BaSrPb2Se4 (P2/m)

This crystal was derived from BaSrSn2Se4 (P2/m) by replacing Sn by Pb.

Method
The geometry is from r2SCAN (VASP, 520 eV cutoff) under symmetry constraints. Single-point runs followed with the hybrid HSE06 (VASP). Values from PBEsol (VASP) follow a separate relaxation.

Computing times, on virtual CPUs of a shared Intel Xeon server
Method | k-points | One run
r2SCAN (VASP) | 4×6×3 | not given
r2SCAN (GPAW) | 4×6×3 | 5.3 min on 6 CPUs
PBEsol (VASP) | 4×6×3 | not given
GLLB-SC (GPAW) | 4×6×3 | 1.7 min on 2 CPUs
TASK (GPAW) | 4×6×3 | 2.9 min on 4 CPUs
DD-PBE0 (VASP) | 2×3×2 | not given
HSE06 (VASP) | 2×4×2 | not given
One run is the wall time to compute the 8-atom cell from scratch, at fixed geometry with those k-points, plus any analysis of its bands, orbitals and charges, which differs between methods. One run of DD-PBE0 (VASP) leaves out the run for its permittivity. Semilocal runs correct the energies, forces and stresses of HSE06 (VASP) for a coarse k-mesh, and a single run's time leaves them out.

Spin-orbit coupling is left out of the properties listed below, though the crystal holds Pb. The HSE06 k-mesh is coarse, which can put its gap about 0.05 eV off.

Structure
data_BaSrPb2Se4
_symmetry_space_group_name_H-M 'P2/m'
_symmetry_Int_Tables_number 10
_cell_length_a 7.747
_cell_length_b 4.479
_cell_length_c 7.763
_cell_angle_alpha 90
_cell_angle_beta 109.47
_cell_angle_gamma 90
loop_
_atom_site_label
_atom_site_fract_x
_atom_site_fract_y
_atom_site_fract_z
Se1 0.2547 0 0.7451
Se2 0.259 0.5 0.2597
Sr1 0 0.5 0.5
Pb1 0.5 0.5 0
Pb2 0.5 0 0.5
Ba1 0 0 0

Properties
Band gap (eV): r2SCAN gives 1.86, HSE06 gives 2.14, PBEsol gives 1.36
Formation energy (eV/atom): r2SCAN gives −1.506, PBEsol gives −1.280
Volume per atom (Å³): r2SCAN gives 31.75, PBEsol gives 30.57
Bulk modulus (GPa): r2SCAN gives 46, PBEsol gives 48
Harmonic-mean electron mass (m_e): r2SCAN gives 0.250, HSE06 gives 0.240, PBEsol gives 0.210

In r2SCAN the gap is direct; the valence edge is mainly Se p and Pb s; the conduction edge is mainly Pb p and Se s. GLLB-SC in the program GPAW disagrees on the band gap, giving 2.77 eV. TASK in the program GPAW disagrees on the band gap, giving 2.70 eV.

Stability
At 0 K, PBEsol finds no imaginary vibration at the zone centre.